Computed properties of Ba2CaS3 (Immm)

Ba2CaS3 was modelled from Ba2SrS3 (Immm) by replacing Sr by Ca.

How was it computed?
Quantum ESPRESSO relaxed the cell in PBEsol, with GBRV 1.5 ultrasoft PBEsol pseudopotentials, cutoffs of 40 Ry for the orbitals and 320 Ry for the density, and Gaussian smearing of 0.02 eV. That geometry also served for the hybrid HSE06 (VASP). A copy was also relaxed with the machine-learned potential PET-OMAD-S.

Computing times, on virtual CPUs of a shared Intel Xeon server
Method | k-points | One run
PBEsol (Quantum ESPRESSO) | 6×6×6 | 2.6 min on 2 CPUs
r2SCAN (VASP) | 6×6×6 | not given
DD-r2SCANH (VASP) | 3×3×3 | not given
HSE06 (VASP) | 4×4×4 | not given
PET-OMAD-S | n/a | under 1 s on 1 CPU
One run is the wall time to compute the 6-atom cell from scratch, at fixed geometry with those k-points, plus any analysis of its bands, orbitals and charges, which differs between methods. One run of DD-r2SCANH (VASP) leaves out the run for its permittivity. Semilocal runs correct the energies, forces and stresses of HSE06 (VASP) for a coarse k-mesh, and a single run's time leaves them out.

The formation energy's elemental references include the S8 molecule. The HSE06 k-mesh is coarse, which can put its gap about 0.05 eV off.

Where are the atoms?
data_Ba2CaS3
_symmetry_space_group_name_H-M 'Immm'
_symmetry_Int_Tables_number 71
_cell_length_a 4.292
_cell_length_b 6.175
_cell_length_c 13.014
_cell_angle_alpha 90
_cell_angle_beta 90
_cell_angle_gamma 90
loop_
_atom_site_label
_atom_site_fract_x
_atom_site_fract_y
_atom_site_fract_z
S1 0 0.5 0
S2 0.5 0 0.1496
Ca1 0 0 0
Ba1 0 0 0.3318

Ba has 6 S at 3.07 to 3.20 Å; Ca has 6 S at 2.90 to 3.09 Å.

What does the calculation predict?
Property | PBEsol | HSE06 | PET-OMAD-S
Band gap (eV) | 2.00 | 3.09 | n/a
Formation energy (eV/atom) | −2.112 | n/a | −2.093
Volume per atom (Å³) | 28.74 | n/a | 28.74
Bulk modulus (GPa) | 49 | n/a | 46
Harmonic-mean hole mass (m_e) | 0.55 | 0.57 | n/a
Shear modulus (GPa) | 28 | n/a | 27

In PBEsol the gap is indirect; the valence edge is mainly S p; the conduction edge is mainly Ba d and Ca d.

What is known of its stability?
At 0 K, PBEsol finds no imaginary vibration at the zone centre.